Relaxed structures: ErPt

Films of ErPt with (010) faces were cut to different thicknesses. Each has the bulk's composition, and bare surfaces. The in-plane lattice was held at the bulk's, and all atoms relaxed.

ErPt (Pnma), spin-polarized, relaxed in PBEsol:
{"group": "Pnma", "cell": {"a": 7.009, "b": 4.368, "c": 5.564}, "sites": [["Er", "4c", 0.1788, 0.25, 0.1365], ["Pt", "4c", 0.0421, 0.25, 0.6508]]}

The (010) surface of ErPt (Pnma), 4.4 Å film, spin-polarized, relaxed in PBEsol:
8
Lattice="5.5637 0 0 0 7.0091 0 0 0 15.1837" pbc="T T F"
Er 0.814 1.378 6.519
Er 1.968 4.882 6.519
Pt 3.792 0.247 6.647
Pt 4.554 3.752 6.647
Pt 1.01 3.257 8.537
Pt 1.772 6.762 8.537
Er 3.596 2.127 8.665
Er 4.75 5.631 8.665
